Relaxed structures: MgMoO4

Sheets with different numbers of (010) layers were taken from layered MgMoO4, stacked as in the bulk. Indices refer to the conventional cell of the ordered crystal (C2/c). Each sheet stands free in vacuum, and its atoms and in-plane lattice relaxed.

MgMoO4 (C2/c), relaxed in HSE06+D3 (VASP):
{"group": "C2/c", "cell": {"a": 6.247, "b": 12.408, "c": 4.813, "beta": 129.78}, "sites": [["Mg", "4e", 0, 0.0867, 0.75], ["Mo", "4e", 0, 0.405, 0.25], ["O", "8f", 0.2185, 0.3242, 0.2379], ["O", "8f", 0.2414, 0.4596, 0.7212]]}

MgMoO4 (C2/c), relaxed in r2SCAN+D3(BJ)-ATM (our DFT code):
{"group": "C2/c", "cell": {"a": 6.274, "b": 12.184, "c": 4.832, "beta": 130.0}, "sites": [["Mg", "4e", 0, 0.0884, 0.75], ["Mo", "4e", 0, 0.402, 0.25], ["O", "8f", 0.2181, 0.3199, 0.2338], ["O", "8f", 0.2438, 0.459, 0.7203]]}

A sheet of MgMoO4 (C2/c), 1 layer, relaxed in HSE06+D3 (VASP):
12
Lattice="4.8567 -0.0461 0 -0.7915 4.7461 0 0 0 17.4571" pbc="T T F"
O 1.325 0.1 6.537
O 3.136 2.227 6.537
Mo 2.23 1.163 7.545
Mg -0.594 3.56 7.669
O 3.581 0.049 8.221
O 0.88 2.278 8.221
O 3.185 2.422 9.236
O 0.484 4.651 9.236
Mg -0.198 1.187 9.788
Mo 1.835 3.536 9.912
O 0.929 2.473 10.92
O 2.74 4.6 10.92

A sheet of MgMoO4 (C2/c), 1 layer, relaxed in rVV10 (our DFT code):
12
Lattice="4.9048 -0.035 0 -0.7877 4.815 0 0 0 17.4571" pbc="T T F"
O 1.334 0.089 6.494
O 3.177 2.283 6.494
Mo 2.255 1.186 7.512
Mg -0.591 3.611 7.642
O 3.628 0.066 8.207
O 0.883 2.306 8.207
O 3.235 2.474 9.25
O 0.489 4.714 9.25
Mg -0.197 1.204 9.815
Mo 1.862 3.594 9.945
O 0.941 2.497 10.963
O 2.783 4.691 10.963

A sheet of MgMoO4 (C2/c), 1 layer, relaxed in r2SCAN+D3(BJ) (our DFT code):
12
Lattice="4.8551 -0.0502 0 -0.7951 4.7579 0 0 0 17.4571" pbc="T T F"
O 1.32 0.085 6.527
O 3.138 2.243 6.527
Mo 2.229 1.164 7.535
Mg -0.596 3.568 7.674
O 3.587 0.054 8.219
O 0.871 2.275 8.219
O 3.189 2.433 9.238
O 0.473 4.654 9.238
Mg -0.199 1.189 9.783
Mo 1.831 3.543 9.922
O 0.922 2.464 10.93
O 2.74 4.622 10.93

A sheet of MgMoO4 (C2/c), 1 layer, relaxed in r2SCAN+D3(BJ)-ATM (our DFT code):
12
Lattice="4.857 -0.0508 0 -0.7959 4.7595 0 0 0 17.4571" pbc="T T F"
O 1.32 0.085 6.528
O 3.139 2.244 6.528
Mo 2.23 1.164 7.536
Mg -0.597 3.57 7.676
O 3.588 0.053 8.219
O 0.871 2.276 8.219
O 3.19 2.433 9.238
O 0.473 4.655 9.238
Mg -0.199 1.19 9.781
Mo 1.832 3.544 9.921
O 0.922 2.465 10.929
O 2.741 4.623 10.929

A sheet of MgMoO4 (C2/c), 2 layers, relaxed in HSE06+D3 (VASP):
24
Lattice="4.8622 -0.0387 0 -0.785 4.747 0 0 0 23.5542" pbc="T T F"
O 1.328 0.104 6.453
O 3.142 2.231 6.453
Mo 2.235 1.167 7.459
Mg -0.589 3.56 7.587
O 3.582 0.055 8.139
O 0.888 2.28 8.139
O 3.199 2.437 9.149
O 0.485 4.645 9.149
Mg -0.196 1.187 9.723
Mo 1.842 3.541 9.822
O 0.957 2.456 10.828
O 2.728 4.625 10.828
O 3.388 2.437 12.727
O 0.297 4.645 12.727
Mo -0.589 3.56 13.732
Mg 2.235 1.167 13.831
O 0.768 2.456 14.406
O 2.916 4.625 14.406
O 1.151 0.074 15.415
O 3.319 2.26 15.415
Mg 1.842 3.541 15.967
Mo -0.196 1.187 16.095
O 3.759 0.084 17.102
O 0.711 2.251 17.102

A sheet of MgMoO4 (C2/c), 2 layers, relaxed in rVV10 (our DFT code):
24
Lattice="4.9133 -0.0196 0 -0.774 4.8182 0 0 0 23.5542" pbc="T T F"
O 1.34 0.096 6.471
O 3.187 2.293 6.471
Mo 2.263 1.195 7.486
Mg -0.581 3.614 7.621
O 3.63 0.081 8.19
O 0.896 2.309 8.19
O 3.259 2.503 9.223
O 0.493 4.704 9.223
Mg -0.194 1.205 9.822
Mo 1.876 3.604 9.92
O 0.986 2.475 10.935
O 2.766 4.733 10.935
O 3.443 2.465 12.619
O 0.31 4.743 12.619
Mo -0.581 3.614 13.634
Mg 2.263 1.195 13.732
O 0.802 2.513 14.331
O 2.95 4.695 14.331
O 1.174 0.09 15.364
O 3.353 2.299 15.364
Mg 1.876 3.604 15.933
Mo -0.194 1.205 16.068
O 3.796 0.086 17.083
O 0.73 2.303 17.083

A sheet of MgMoO4 (C2/c), 2 layers, relaxed in r2SCAN+D3(BJ) (our DFT code):
24
Lattice="4.8617 -0.037 0 -0.7832 4.7614 0 0 0 23.5542" pbc="T T F"
O 1.325 0.09 6.534
O 3.145 2.253 6.534
Mo 2.235 1.172 7.54
Mg -0.587 3.571 7.682
O 3.589 0.067 8.231
O 0.881 2.276 8.231
O 3.208 2.458 9.24
O 0.478 4.647 9.24
Mg -0.196 1.19 9.813
Mo 1.843 3.553 9.926
O 0.962 2.444 10.93
O 2.725 4.661 10.93
O 3.392 2.425 12.624
O 0.295 4.68 12.624
Mo -0.587 3.571 13.628
Mg 2.235 1.172 13.741
O 0.778 2.477 14.314
O 2.909 4.628 14.314
O 1.159 0.086 15.323
O 3.312 2.258 15.323
Mg 1.843 3.553 15.872
Mo -0.196 1.19 16.014
O 3.756 0.072 17.02
O 0.714 2.272 17.02

A sheet of MgMoO4 (C2/c), 2 layers, relaxed in r2SCAN+D3(BJ)-ATM (our DFT code):
24
Lattice="4.864 -0.0381 0 -0.7846 4.7642 0 0 0 23.5542" pbc="T T F"
O 1.326 0.09 6.516
O 3.146 2.254 6.516
Mo 2.236 1.172 7.522
Mg -0.588 3.573 7.663
O 3.591 0.067 8.212
O 0.881 2.277 8.212
O 3.208 2.458 9.222
O 0.479 4.65 9.222
Mg -0.196 1.191 9.791
Mo 1.844 3.554 9.907
O 0.959 2.448 10.911
O 2.728 4.661 10.911
O 3.391 2.429 12.643
O 0.296 4.68 12.643
Mo -0.588 3.573 13.647
Mg 2.236 1.172 13.763
O 0.776 2.477 14.333
O 2.911 4.631 14.333
O 1.159 0.086 15.343
O 3.313 2.258 15.343
Mg 1.844 3.554 15.891
Mo -0.196 1.191 16.032
O 3.758 0.071 17.038
O 0.714 2.273 17.038
